Crystal record: Ti2ZrVO8 (C222)

Ti2ZrVO8 was built from TiVO4 (I-4m2; itself made from TiO2 by substitution) by replacing 50% of the V by Zr in an ordered pattern.

How was it computed?
We optimised the atoms and lattice with plane-wave PBE, keeping the symmetry. We then ran r2SCAN on the result. For comparison we relaxed it with the machine-learned potential PET-OMat-S.

Computing times, on virtual CPUs of a shared Intel Xeon (Granite Rapids) server
Method | k-points | One run
PBE | 6×6×6 | 2.8 min on 2 CPUs
r2SCAN | 6×6×6 | 2.8 min on 2 CPUs
HSE06 | 3×4×4 | 2.6 min on 4 CPUs
PET-OMat-S | n/a | under 1 s on 1 CPU
One run is the wall time to compute the 12-atom cell from scratch, at fixed geometry with those k-points, plus any analysis of its bands, orbitals and charges, which differs between methods.

A machine-learned potential finds that this structure, once disturbed, distorts and gains at least 8 meV per atom. Bulk Ti2ZrVO8 was computed with parallel spins. At its relaxed geometry under PBE, the lower of two antiparallel starts ends within 15 meV per magnetic atom, so the true order is left open.

Where are the atoms?
data_Ti2ZrVO8
_symmetry_space_group_name_H-M 'C222'
_symmetry_Int_Tables_number 21
_cell_length_a 5.444
_cell_length_b 9.88
_cell_length_c 5.451
_cell_angle_alpha 90
_cell_angle_beta 90
_cell_angle_gamma 90
loop_
_atom_site_label
_atom_site_fract_x
_atom_site_fract_y
_atom_site_fract_z
O1 0.258 0.0484 0.7373
O2 0 0.214 0
O3 0 0.2969 0.5
Ti1 0.25 0.25 0.7462
Zr1 0 0 0
V1 0 0.5 0.5

What is known of its stability?
At 0 K, PET-OMat-S finds it unstable, with imaginary vibration at the zone centre (down to 248i cm⁻¹).

What does the calculation predict?
Property | Method and value
Band gap (eV) | PBE gives 0.00, r2SCAN gives 0.39
Formation energy (eV/atom) | PBE gives −2.907
Spin moment per atom (μB) | PBE gives 0.08, r2SCAN gives 0.08
Volume per atom (Å³) | PBE gives 12.22, PET-OMat-S gives 12.39

It has no band gap in PBE, and the states at the Fermi level are mainly V d.